Relaxed structures: FeMo2

Films of FeMo2 with (11-20) faces were cut to different thicknesses. Each has the bulk's composition, and bare surfaces. Indices refer to the conventional cell of the ordered crystal (P-3m1). On the cubic axes of the simpler crystal in which Fe and Mo aren't told apart, (11-20) is of the type {110}. The in-plane lattice was held at the bulk's, and all atoms relaxed.

FeMo2 (P-3m1), spin-polarized, relaxed in PBEsol (VASP):
{"group": "P-3m1", "cell": {"a": 4.347, "c": 2.576}, "sites": [["Fe", "1a", 0, 0, 0], ["Mo", "2d", "1/3", "2/3", 0.6638]]}

The (11-20) surface of FeMo2 (P-3m1), 4.3 Å film, spin-polarized, relaxed in PBEsol (VASP):
6
Lattice="7.5291 0 0 0 2.5756 0 0 0 15.1736" pbc="T T F"
Mo 6.212 0.892 6.55
Mo 1.318 1.686 6.55
Fe 3.765 0.001 6.675
Fe 0 0.001 8.499
Mo 2.447 0.892 8.623
Mo 5.082 1.686 8.623

The (11-20) surface of FeMo2 (P-3m1), 6.5 Å film, spin-polarized, relaxed in PBEsol (VASP):
9
Lattice="7.5291 0 0 0 2.5756 0 0 0 17.3471" pbc="T T F"
Mo 6.255 0.882 6.537
Mo 1.274 1.696 6.537
Fe 3.765 0.001 6.599
Fe 0 0.001 8.674
Mo 2.48 0.874 8.674
Mo 5.049 1.704 8.674
Fe 3.765 0.001 10.748
Mo 6.255 0.882 10.81
Mo 1.274 1.696 10.81

The (11-20) surface of FeMo2 (P-3m1), 8.7 Å film, spin-polarized, relaxed in PBEsol (VASP):
12
Lattice="7.5291 0 0 0 2.5756 0 0 0 19.5206" pbc="T T F"
Mo 6.251 0.89 6.541
Mo 1.278 1.687 6.541
Fe 3.765 0.001 6.592
Fe 0 0.001 8.646
Mo 2.495 0.865 8.668
Mo 5.034 1.713 8.668
Fe 3.765 0.001 10.874
Mo 6.26 0.865 10.852
Mo 1.269 1.713 10.852
Fe 0 0.001 12.929
Mo 2.487 0.89 12.98
Mo 5.042 1.687 12.98

The (11-20) surface of FeMo2 (P-3m1), 10.9 Å film, spin-polarized, relaxed in PBEsol (VASP):
15
Lattice="7.5291 0 0 0 2.5756 0 0 0 21.6942" pbc="T T F"
Mo 6.253 0.891 6.544
Mo 1.276 1.687 6.544
Fe 3.765 0.001 6.606
Fe 0 0.001 8.643
Mo 2.495 0.871 8.671
Mo 5.034 1.707 8.671
Fe 3.765 0.001 10.847
Mo 6.281 0.849 10.847
Mo 1.249 1.728 10.847
Mo 2.495 0.871 13.023
Mo 5.034 1.707 13.023
Fe 0 0.001 13.052
Fe 3.765 0.001 15.088
Mo 6.253 0.891 15.15
Mo 1.276 1.687 15.15
